Relaxed structures: C2H6Cl2SO

Hydrostatic pressure was applied to C2H6Cl2SO. The atoms and the lattice relaxed at each pressure.

C2H6Cl2SO (P21), relaxed in r2SCAN+D3(BJ) (our DFT code):
{"group": "P2_1", "cell": {"a": 5.604, "b": 7.125, "c": 7.841, "beta": 103.08}, "sites": [["C", "2a", 0.077, 0.1782, 0.7031], ["C", "2a", 0.2426, 0.4781, 0.1542], ["Cl", "2a", 0.3397, 0.9604, 0.1181], ["Cl", "2a", 0.4788, 0.0495, 0.3851], ["H", "2a", 0.085, 0.7533, 0.3671], ["H", "2a", 0.1469, 0.2397, 0.8318], ["H", "2a", 0.1687, 0.5573, 0.0352], ["H", "2a", 0.215, 0.1783, 0.6254], ["H", "2a", 0.3114, 0.3414, 0.1272], ["H", "2a", 0.3895, 0.5563, 0.239], ["O", "2a", 0.2042, 0.8456, 0.8542], ["S", "2a", 0.0098, 0.44, 0.2723]]}

C2H6Cl2SO (P21), relaxed in rVV10 (our DFT code):
{"group": "P2_1", "cell": {"a": 5.601, "b": 7.068, "c": 7.83, "beta": 103.36}, "sites": [["C", "2a", 0.0774, 0.1806, 0.7], ["C", "2a", 0.2446, 0.477, 0.1523], ["Cl", "2a", 0.3412, 0.9587, 0.1171], ["Cl", "2a", 0.4819, 0.0541, 0.3934], ["H", "2a", 0.0867, 0.7584, 0.368], ["H", "2a", 0.1541, 0.2413, 0.8297], ["H", "2a", 0.1659, 0.5557, 0.0318], ["H", "2a", 0.2125, 0.1785, 0.6188], ["H", "2a", 0.3136, 0.3378, 0.126], ["H", "2a", 0.3931, 0.5579, 0.2363], ["O", "2a", 0.2063, 0.8402, 0.8532], ["S", "2a", 0.0132, 0.4381, 0.275]]}

C2H6Cl2SO (P21), relaxed in PBEsol+D3 (SIESTA):
{"group": "P2_1", "cell": {"a": 5.514, "b": 6.919, "c": 7.698, "beta": 104.05}, "sites": [["C", "2a", 0.0731, 0.1834, 0.6994], ["C", "2a", 0.2482, 0.4751, 0.1512], ["Cl", "2a", 0.3386, 0.9548, 0.1128], ["Cl", "2a", 0.4776, 0.0512, 0.3942], ["H", "2a", 0.101, 0.7669, 0.3661], ["H", "2a", 0.1616, 0.2438, 0.836], ["H", "2a", 0.1635, 0.5569, 0.0244], ["H", "2a", 0.2069, 0.1831, 0.6094], ["H", "2a", 0.3212, 0.3282, 0.1265], ["H", "2a", 0.4048, 0.5608, 0.2384], ["O", "2a", 0.2095, 0.8367, 0.8548], ["S", "2a", 0.0187, 0.4372, 0.2774]]}

C2H6Cl2SO (P21), at 2 GPa, relaxed in r2SCAN+D3(BJ) (our DFT code):
{"group": "P2_1", "cell": {"a": 5.382, "b": 6.728, "c": 7.586, "beta": 103.19}, "sites": [["C", "2a", 0.0806, 0.187, 0.7001], ["C", "2a", 0.2455, 0.4727, 0.1519], ["Cl", "2a", 0.348, 0.9546, 0.1166], ["Cl", "2a", 0.4852, 0.0525, 0.3939], ["H", "2a", 0.0891, 0.7674, 0.3694], ["H", "2a", 0.1561, 0.249, 0.8339], ["H", "2a", 0.1651, 0.5567, 0.0298], ["H", "2a", 0.2214, 0.1897, 0.6179], ["H", "2a", 0.3129, 0.3273, 0.1228], ["H", "2a", 0.4024, 0.5539, 0.2368], ["O", "2a", 0.214, 0.8324, 0.8503], ["S", "2a", 0.0102, 0.4351, 0.2785]]}

C2H6Cl2SO (P21), at 2 GPa, relaxed in rVV10 (our DFT code):
{"group": "P2_1", "cell": {"a": 5.408, "b": 6.722, "c": 7.609, "beta": 103.41}, "sites": [["C", "2a", 0.0793, 0.1891, 0.6976], ["C", "2a", 0.2471, 0.472, 0.1497], ["Cl", "2a", 0.3478, 0.9526, 0.1143], ["Cl", "2a", 0.4862, 0.0547, 0.3996], ["H", "2a", 0.0908, 0.7727, 0.3687], ["H", "2a", 0.1613, 0.5542, 0.0265], ["H", "2a", 0.1619, 0.2491, 0.832], ["H", "2a", 0.2166, 0.1894, 0.6123], ["H", "2a", 0.3142, 0.325, 0.1219], ["H", "2a", 0.4047, 0.556, 0.2325], ["O", "2a", 0.2132, 0.8286, 0.8475], ["S", "2a", 0.0155, 0.4346, 0.2815]]}

C2H6Cl2SO (P21), at 2 GPa, relaxed in PBEsol+D3 (SIESTA):
{"group": "P2_1", "cell": {"a": 5.321, "b": 6.596, "c": 7.479, "beta": 103.87}, "sites": [["C", "2a", 0.0777, 0.1913, 0.699], ["C", "2a", 0.2501, 0.4698, 0.1476], ["Cl", "2a", 0.3472, 0.9502, 0.1123], ["Cl", "2a", 0.4871, 0.0553, 0.4014], ["H", "2a", 0.1019, 0.7793, 0.3685], ["H", "2a", 0.1596, 0.5566, 0.0185], ["H", "2a", 0.1662, 0.2521, 0.8405], ["H", "2a", 0.2182, 0.1934, 0.6077], ["H", "2a", 0.3191, 0.3145, 0.1201], ["H", "2a", 0.4173, 0.5565, 0.234], ["O", "2a", 0.2172, 0.8256, 0.8521], ["S", "2a", 0.019, 0.4335, 0.2824]]}

C2H6Cl2SO (P21), at 4 GPa, relaxed in r2SCAN+D3(BJ) (our DFT code):
{"group": "P2_1", "cell": {"a": 5.265, "b": 6.532, "c": 7.433, "beta": 103.31}, "sites": [["C", "2a", 0.082, 0.1921, 0.6998], ["C", "2a", 0.2481, 0.4698, 0.1508], ["Cl", "2a", 0.3495, 0.9506, 0.1147], ["Cl", "2a", 0.485, 0.0537, 0.3982], ["H", "2a", 0.0911, 0.7763, 0.3697], ["H", "2a", 0.1593, 0.2529, 0.8373], ["H", "2a", 0.1628, 0.5552, 0.0262], ["H", "2a", 0.2255, 0.1968, 0.6162], ["H", "2a", 0.3149, 0.3197, 0.1213], ["H", "2a", 0.4103, 0.5534, 0.2349], ["O", "2a", 0.2165, 0.8247, 0.8471], ["S", "2a", 0.0126, 0.4332, 0.283]]}

C2H6Cl2SO (P21), at 4 GPa, relaxed in rVV10 (our DFT code):
{"group": "P2_1", "cell": {"a": 5.297, "b": 6.536, "c": 7.473, "beta": 103.46}, "sites": [["C", "2a", 0.0808, 0.1937, 0.6978], ["C", "2a", 0.2493, 0.4694, 0.1481], ["Cl", "2a", 0.3494, 0.9492, 0.1135], ["Cl", "2a", 0.4869, 0.0567, 0.4033], ["H", "2a", 0.0919, 0.7805, 0.3699], ["H", "2a", 0.1591, 0.5533, 0.0231], ["H", "2a", 0.163, 0.2533, 0.8356], ["H", "2a", 0.2225, 0.1953, 0.6125], ["H", "2a", 0.3156, 0.318, 0.1193], ["H", "2a", 0.4122, 0.5552, 0.2301], ["O", "2a", 0.2154, 0.8211, 0.8452], ["S", "2a", 0.0178, 0.4325, 0.2851]]}

C2H6Cl2SO (P21), at 4 GPa, relaxed in PBEsol+D3 (SIESTA):
{"group": "P2_1", "cell": {"a": 5.212, "b": 6.424, "c": 7.343, "beta": 103.95}, "sites": [["C", "2a", 0.0787, 0.1957, 0.6988], ["C", "2a", 0.2535, 0.4675, 0.1465], ["Cl", "2a", 0.3485, 0.9469, 0.1106], ["Cl", "2a", 0.4886, 0.0575, 0.4049], ["H", "2a", 0.1033, 0.7876, 0.3698], ["H", "2a", 0.1577, 0.5562, 0.0158], ["H", "2a", 0.1673, 0.2552, 0.8442], ["H", "2a", 0.2236, 0.1989, 0.6074], ["H", "2a", 0.3201, 0.3074, 0.1176], ["H", "2a", 0.427, 0.5552, 0.2319], ["O", "2a", 0.2174, 0.8184, 0.8493], ["S", "2a", 0.023, 0.4318, 0.2869]]}

C2H6Cl2SO (P21), at 6 GPa, relaxed in r2SCAN+D3(BJ) (our DFT code):
{"group": "P2_1", "cell": {"a": 5.181, "b": 6.395, "c": 7.323, "beta": 103.41}, "sites": [["C", "2a", 0.0825, 0.196, 0.7], ["C", "2a", 0.2497, 0.4676, 0.1499], ["Cl", "2a", 0.3504, 0.9476, 0.1131], ["Cl", "2a", 0.4838, 0.0547, 0.401], ["H", "2a", 0.0929, 0.7824, 0.3706], ["H", "2a", 0.1594, 0.2561, 0.8403], ["H", "2a", 0.161, 0.5547, 0.0241], ["H", "2a", 0.2293, 0.2025, 0.6163], ["H", "2a", 0.3145, 0.3138, 0.1194], ["H", "2a", 0.4168, 0.5517, 0.2336], ["O", "2a", 0.2182, 0.819, 0.8447], ["S", "2a", 0.0145, 0.432, 0.2863]]}

C2H6Cl2SO (P21), at 6 GPa, relaxed in rVV10 (our DFT code):
{"group": "P2_1", "cell": {"a": 5.218, "b": 6.403, "c": 7.366, "beta": 103.59}, "sites": [["C", "2a", 0.0809, 0.1983, 0.6982], ["C", "2a", 0.2503, 0.4668, 0.1477], ["Cl", "2a", 0.3507, 0.9458, 0.1111], ["Cl", "2a", 0.4839, 0.0564, 0.4052], ["H", "2a", 0.0939, 0.7873, 0.3709], ["H", "2a", 0.1573, 0.5532, 0.0216], ["H", "2a", 0.1617, 0.2569, 0.8389], ["H", "2a", 0.2264, 0.2021, 0.6135], ["H", "2a", 0.3131, 0.3115, 0.1174], ["H", "2a", 0.4188, 0.5521, 0.2293], ["O", "2a", 0.2172, 0.8159, 0.8412], ["S", "2a", 0.0198, 0.432, 0.2892]]}

C2H6Cl2SO (P21), at 6 GPa, relaxed in PBEsol+D3 (SIESTA):
{"group": "P2_1", "cell": {"a": 5.132, "b": 6.298, "c": 7.242, "beta": 104.09}, "sites": [["C", "2a", 0.0786, 0.1993, 0.6988], ["C", "2a", 0.2563, 0.4657, 0.1459], ["Cl", "2a", 0.3485, 0.9439, 0.1088], ["Cl", "2a", 0.4876, 0.0583, 0.4072], ["H", "2a", 0.1049, 0.7941, 0.3717], ["H", "2a", 0.1562, 0.5559, 0.0139], ["H", "2a", 0.166, 0.2579, 0.8471], ["H", "2a", 0.2279, 0.2033, 0.6081], ["H", "2a", 0.3205, 0.302, 0.1158], ["H", "2a", 0.435, 0.554, 0.2303], ["O", "2a", 0.2167, 0.8129, 0.8463], ["S", "2a", 0.0271, 0.4308, 0.2909]]}
